Relaxed structures: Ca2CuGe2

In Ca2CuGe2, one Ca atom in 12 (11-fold site) was replaced by Hf or Ta. All runs used one cell of 30 atoms, in which the atoms and the lattice relaxed.

Ca2CuGe2 (C2/m), relaxed in r2SCAN+D3(BJ)-ATM:
{"group": "C2/m", "cell": {"a": 10.484, "b": 4.332, "c": 10.478, "beta": 118.73}, "sites": [["Ca", "4i", 0.0149, 0, 0.3317], ["Ca", "4i", 0.1895, 0, 0.108], ["Cu", "4i", 0.2276, 0.5, 0.3528], ["Ge", "4i", 0.0117, 0.5, 0.8838], ["Ge", "4i", 0.1412, 0.5, 0.5606]]}

Ca2CuGe2 (C2/m), relaxed in HSE06:
{"group": "C2/m", "cell": {"a": 10.612, "b": 4.383, "c": 10.608, "beta": 118.72}, "sites": [["Ca", "4i", 0.0183, 0, 0.3324], ["Ca", "4i", 0.1897, 0, 0.1069], ["Cu", "4i", 0.2296, 0.5, 0.3522], ["Ge", "4i", 0.0112, 0.5, 0.8844], ["Ge", "4i", 0.1379, 0.5, 0.562]]}

Hf substituting for Ca (11-fold site) in Ca2CuGe2 (C2/m), 1 in 12, relaxed in r2SCAN:
30
Lattice="-5.2375 -6.4742 -0.0042 -5.2375 6.4742 -0.0042 4.9958 0 -9.1756" pbc="T T T"
Ca 1.18 -2.158 -8.196
Ca -4.009 0 -8.202
Ca 1.18 2.158 -8.196
Ge -0.939 0 -8.108
Ge -1.007 -4.402 -8.018
Ge -1.007 4.402 -8.018
Ca -1.728 -2.13 -6.127
Cu 0.588 0 -6.053
Ca -1.728 2.13 -6.127
Hf -6.836 0 -6.019
Cu -4.884 -2.13 -5.948
Cu -4.884 2.13 -5.948
Ge -3.892 -4.33 -5.184
Ge -3.923 0 -5.155
Ge -3.892 4.33 -5.184
Ge -1.553 -4.355 -4.096
Ge -1.553 4.355 -4.096
Ge -1.589 0 -4.005
Cu -0.62 -2.151 -3.256
Cu -0.62 2.151 -3.256
Cu -5.893 0 -3.242
Ca -3.752 -2.183 -3.056
Ca -3.752 2.183 -3.056
Ca 1.492 0 -3.044
Ge -4.566 -4.34 -1.058
Ge -4.571 0 -1.111
Ge -4.566 4.34 -1.058
Ca -6.69 -2.19 -0.989
Ca -1.482 0 -0.964
Ca -6.69 2.19 -0.989

Hf substituting for Ca (11-fold site) in Ca2CuGe2 (C2/m), 1 in 12, relaxed in PBEsol:
30
Lattice="-5.1883 -6.4268 -0.02 -5.1883 6.4268 -0.02 4.9212 0 -9.0704" pbc="T T T"
Ca 1.137 -2.14 -8.113
Ca -4.003 0 -8.13
Ca 1.137 2.14 -8.113
Ge -0.967 0 -8.016
Ge -1.034 -4.378 -7.931
Ge -1.034 4.378 -7.931
Ca -1.76 -2.125 -6.081
Ca -1.76 2.125 -6.081
Hf -6.839 0 -5.997
Cu 0.512 0 -5.962
Cu -4.862 -2.118 -5.899
Cu -4.862 2.118 -5.899
Ge -3.887 -4.297 -5.14
Ge -3.92 0 -5.107
Ge -3.887 4.297 -5.14
Ge -1.536 -4.32 -4.056
Ge -1.536 4.32 -4.056
Ge -1.52 0 -4.01
Cu -0.602 -2.142 -3.234
Cu -5.823 0 -3.243
Cu -0.602 2.142 -3.234
Ca -3.696 -2.162 -3.031
Ca 1.502 0 -2.995
Ca -3.696 2.162 -3.031
Ge -4.521 -4.306 -1.073
Ge -4.525 0 -1.125
Ge -4.521 4.306 -1.073
Ca -6.631 -2.175 -0.993
Ca -1.466 0 -0.97
Ca -6.631 2.175 -0.993

Hf substituting for Ca (11-fold site) in Ca2CuGe2 (C2/m), 1 in 12, relaxed in r2SCAN+D3(BJ)-ATM:
30
Lattice="-5.2068 -6.4452 -0.0082 -5.2068 6.4452 -0.0082 4.9595 0 -9.1237" pbc="T T T"
Ca 1.165 -2.149 -8.155
Ca -3.992 0 -8.162
Ca 1.165 2.149 -8.155
Ge -0.945 0 -8.065
Ge -1.01 -4.382 -7.977
Ge -1.01 4.382 -7.977
Ca -1.731 -2.123 -6.101
Ca -1.731 2.123 -6.101
Hf -6.818 0 -6
Cu 0.565 0 -6.013
Cu -4.861 -2.123 -5.918
Cu -4.861 2.123 -5.918
Ge -3.872 -4.311 -5.161
Ge -3.872 4.311 -5.161
Ge -3.901 0 -5.132
Ge -1.547 -4.333 -4.071
Ge -1.547 4.333 -4.071
Ge -1.574 0 -3.99
Cu -0.614 -2.142 -3.243
Cu -5.855 0 -3.232
Cu -0.614 2.142 -3.243
Ca -3.723 -2.172 -3.039
Ca 1.489 0 -3.019
Ca -3.723 2.172 -3.039
Ge -4.537 -4.32 -1.058
Ge -4.542 0 -1.109
Ge -4.537 4.32 -1.058
Ca -6.653 -2.18 -0.986
Ca -1.474 0 -0.961
Ca -6.653 2.18 -0.986

Hf substituting for Ca (11-fold site) in Ca2CuGe2 (C2/m), 1 in 12, relaxed in HSE06:
30
Lattice="-5.2672 -6.5157 -0.0118 -5.2672 6.5157 -0.0118 5.0109 0 -9.2112" pbc="T T T"
Ca -4.038 0 -8.257
Ca 1.181 -2.165 -8.242
Ge -0.962 0 -8.15
Ca 1.181 2.165 -8.242
Ge -1.023 -4.438 -8.059
Ge -1.023 4.438 -8.059
Ca -1.734 -2.15 -6.16
Ca -1.734 2.15 -6.16
Cu 0.561 0 -6.072
Cu -4.906 -2.153 -5.982
Hf -6.863 0 -6.042
Cu -4.906 2.153 -5.982
Ge -3.885 -4.37 -5.231
Ge -3.93 0 -5.194
Ge -3.885 4.37 -5.231
Ge -1.58 -4.392 -4.118
Ge -1.58 4.392 -4.118
Ge -1.652 0 -4.018
Cu -0.638 -2.163 -3.281
Cu -0.638 2.163 -3.281
Cu -5.935 0 -3.245
Ca -3.795 -2.206 -3.08
Ca 1.483 0 -3.054
Ca -3.795 2.206 -3.08
Ge -4.596 -4.37 -1.061
Ge -4.598 0 -1.114
Ge -4.596 4.37 -1.061
Ca -6.734 -2.207 -0.992
Ca -1.5 0 -0.966
Ca -6.734 2.207 -0.992

Ta substituting for Ca (11-fold site) in Ca2CuGe2 (C2/m), 1 in 12, relaxed in r2SCAN:
30
Lattice="-5.2174 -6.4744 0.0032 -5.2174 6.4744 0.0032 4.9897 0 -9.1588" pbc="T T T"
Ca 1.186 -2.172 -8.178
Ca -3.971 0 -8.174
Ca 1.186 2.172 -8.178
Ge -0.901 0 -8.08
Ge -1.009 -4.436 -7.953
Ge -1.009 4.436 -7.953
Ca -1.697 -2.103 -6.099
Cu 0.795 0 -6.138
Ca -1.697 2.103 -6.099
Ta -6.721 0 -5.969
Cu -4.849 -2.134 -5.935
Cu -4.849 2.134 -5.935
Ge -3.905 -4.317 -5.148
Ge -3.958 0 -5.132
Ge -3.905 4.317 -5.148
Ge -1.547 -4.38 -4.13
Ge -1.547 4.38 -4.13
Ge -1.655 0 -3.943
Cu -0.614 -2.146 -3.264
Cu -0.614 2.146 -3.264
Cu -5.887 0 -3.232
Ca 1.486 0 -3.063
Ca -3.743 -2.191 -3.03
Ca -3.743 2.191 -3.03
Ge -4.561 0 -1.113
Ge -4.562 -4.352 -1.039
Ca -6.664 -2.19 -0.977
Ca -6.664 2.19 -0.977
Ge -4.562 4.352 -1.039
Ca -1.495 0 -0.934

Ta substituting for Ca (11-fold site) in Ca2CuGe2 (C2/m), 1 in 12, relaxed in PBEsol:
30
Lattice="-5.1722 -6.4134 -0.0284 -5.1722 6.4134 -0.0284 4.8912 0 -9.0261" pbc="T T T"
Ca 1.112 -2.134 -8.079
Ca -4.006 0 -8.096
Ca 1.112 2.134 -8.079
Ge -0.977 0 -7.986
Ge -1.072 -4.414 -7.855
Ge -1.072 4.414 -7.855
Ca -1.767 -2.117 -6.063
Ca -1.767 2.117 -6.063
Ta -6.792 0 -5.971
Cu 0.563 0 -5.968
Cu -4.85 -2.113 -5.887
Cu -4.85 2.113 -5.887
Ge -3.897 -4.288 -5.119
Ge -3.949 0 -5.088
Ge -3.897 4.288 -5.119
Ge -1.542 -4.341 -4.075
Ge -1.542 4.341 -4.075
Ge -1.506 0 -4.011
Cu -0.597 -2.141 -3.238
Cu -5.803 0 -3.247
Cu -0.597 2.141 -3.238
Ca -3.683 -2.165 -3.017
Ca 1.515 0 -2.987
Ca -3.683 2.165 -3.017
Ge -4.52 -4.304 -1.065
Ge -4.515 0 -1.14
Ge -4.52 4.304 -1.065
Ca -6.614 -2.177 -0.991
Ca -1.469 0 -0.971
Ca -6.614 2.177 -0.991

Ta substituting for Ca (11-fold site) in Ca2CuGe2 (C2/m), 1 in 12, relaxed in r2SCAN+D3(BJ)-ATM:
30
Lattice="-5.1855 -6.4389 -0.0089 -5.1855 6.4389 -0.0089 4.9379 0 -9.0928" pbc="T T T"
Ca 1.154 -2.152 -8.128
Ca -3.971 0 -8.131
Ca 1.154 2.152 -8.128
Ge -0.932 0 -8.035
Ge -1.03 -4.415 -7.908
Ge -1.03 4.415 -7.908
Ca -1.719 -2.106 -6.078
Cu 0.693 0 -6.057
Ca -1.719 2.106 -6.078
Ta -6.734 0 -5.958
Cu -4.836 -2.12 -5.907
Cu -4.836 2.12 -5.907
Ge -3.884 -4.299 -5.13
Ge -3.928 0 -5.111
Ge -3.884 4.299 -5.13
Ge -1.545 -4.356 -4.1
Ge -1.545 4.356 -4.1
Ge -1.603 0 -3.956
Cu -0.605 -2.137 -3.251
Cu -0.605 2.137 -3.251
Cu -5.837 0 -3.231
Ca -3.711 -2.177 -3.019
Ca 1.492 0 -3.022
Ca -3.711 2.177 -3.019
Ge -4.529 0 -1.118
Ge -4.531 -4.325 -1.046
Ca -6.626 -2.182 -0.981
Ca -6.626 2.182 -0.981
Ge -4.531 4.325 -1.046
Ca -1.482 0 -0.945

Ta substituting for Ca (11-fold site) in Ca2CuGe2 (C2/m), 1 in 12, relaxed in HSE06:
30
Lattice="-5.2481 -6.5215 -0.0055 -5.2481 6.5215 -0.0055 5.0038 0 -9.1914" pbc="T T T"
Ca 1.184 -2.167 -8.22
Ca -4.003 0 -8.237
Ca 1.184 2.167 -8.22
Ge -0.941 0 -8.123
Ge -1.025 -4.477 -7.993
Ge -1.025 4.477 -7.993
Ca -1.701 -2.126 -6.135
Cu 0.688 0 -6.122
Ca -1.701 2.126 -6.135
Cu -4.858 -2.178 -5.987
Ta -6.674 0 -5.951
Cu -4.858 2.178 -5.987
Ge -3.894 -4.361 -5.193
Ge -4.011 0 -5.162
Ge -3.894 4.361 -5.193
Ge -1.565 -4.421 -4.16
Ge -1.565 4.421 -4.16
Ge -1.718 0 -3.985
Cu -0.634 -2.166 -3.287
Cu -0.634 2.166 -3.287
Cu -5.929 0 -3.219
Ca -3.789 -2.215 -3.055
Ca 1.48 0 -3.076
Ca -3.789 2.215 -3.055
Ge -4.588 0 -1.111
Ge -4.597 -4.386 -1.041
Ca -6.71 -2.21 -0.978
Ca -1.511 0 -0.952
Ca -6.71 2.21 -0.978
Ge -4.597 4.386 -1.041
